Magnetic moments of Sr2Mn2CuO5 (C2/m)

The starting structure is that of Sr2Cu3O5 (Immm), with the Cu on one of its sites replaced by Mn.

VASP relaxed the atoms and the lattice in PBE+U, with PBE PAW potentials (O, Mn_pv, Cu, Sr_sv), a 520 eV cutoff, Gaussian smearing of 0.05 eV, U = 3.9 eV on Mn d and 4×4×4 k-points along the computed cell's own vectors. r2SCAN was run once at that geometry, with no U, from the same starting spins. The spins are collinear and spin–orbit coupling is left out, so no moment has an orbital part. An atom's moment is the part within a sphere round it, so the atoms' moments needn't add up to the cell's. In a test, such moments on V to Ni lay typically 0.2 to 0.4 μB from measured ordered moments. In a test, a search of spin orders like the one below ended with antiparallel spins for three in four known antiferromagnets, and with parallel ones for seven in eight ferromagnets.

Computing times, on virtual CPUs of a shared server
Method | k-points | Work | Runs | Total CPU time
PBE+U (VASP) | 4×4×4 | 1 cell of 20 atoms, relaxed | 8 | 3.6 h
r2SCAN (VASP) | 4×4×4 | 1 cell of 20 atoms, fixed geometry | 1 | 86 min
A total includes any relaxation, mostly from another method's geometry, and further runs for band edges, spin states, other properties or references, whose cells and meshes can differ.

The relaxed crystal lies within 0.1 Å of the higher symmetry Immm. In a test of crystals so near a higher symmetry, about one in twenty had stopped over 1 meV per atom short of its minimum. The PBE+U formation energy is against the pure elements, each relaxed by the same method but with no U on Mn. It includes the fitted corrections of Wang et al. (2021) that the Materials Project uses: −0.687 eV for each O and −1.668 eV for each Mn. In a test on known compounds, such values lay typically 0.05 eV per atom from measured enthalpies, and over 0.18 in one case of ten. It doesn't show whether the crystal is stable against other compounds.

The crystal is monoclinic (C2/m). Its 20-atom cell in extended XYZ format, in Å:
20
Lattice="3.4584 -4.223 0 3.4207 4.1919 0 -1.7292 2.1115 9.4833" pbc="T T T"
O 0 0 1.937
O 1.729 -2.111 7.546
O 3.449 -2.119 0
O 1.72 -0.008 5.37
O 3.43 2.088 4.113
O 3.44 -0.016 1.937
O 1.71 2.096 7.546
O 3.43 2.088 0
O 1.701 4.2 5.37
O 3.449 -2.119 4.113
Mn 1.729 -2.111 5.463
Mn 0 0 4.021
Mn 1.71 2.096 5.463
Mn 3.44 -0.016 4.021
Cu 0 0 0
Cu 3.44 -0.016 0
Sr 0 0 7.6
Sr 1.729 -2.111 1.883
Sr 3.44 -0.016 7.6
Sr 1.71 2.096 1.883

Spin moments in μB, in the same order of atoms:
PBE+U: −0.01 −0.01 0.00 0.00 0.00 0.01 0.01 0.00 0.00 0.00 4.48 4.48 −4.48 −4.48 −0.23 0.23 0.00 0.00 0.00 0.00
r2SCAN: 0.01 0.01 0.00 0.00 0.00 −0.01 −0.01 0.00 0.00 0.00 4.32 4.32 −4.32 −4.32 −0.33 0.33 0.00 0.00 0.00 0.00

Property | Method and value
Net spin moment of the 20-atom cell | PBE+U gives 0.00 μB, r2SCAN gives 0.00 μB
Formation energy | PBE+U gives −2.232 eV/atom
Volume | PBE+U gives 13.72 Å³ per atom

In PBE+U the state given has antiparallel spins that cancel, and a gap at the computed k-points. Its spins started with sizes of 5 μB on Mn. The cell was doubled to hold this order. The crystal was first relaxed from a start with parallel spins, and two other patterns of signs were then tried at that geometry. The lower lay 37 meV per atom of Mn below the first state, so it was relaxed in its turn and is the one given. The first had parallel spins, with a net moment of 19.50 μB for this cell. An order that wasn't tried may lie lower. The relaxation kept the symmetry of the atoms and their starting spins. Any distortions of under 0.02 Å were then averaged out. The crystal started in the space group Immm and ended in C2/m. That change may belong to this one state at 0 K, and need not be seen in a sample.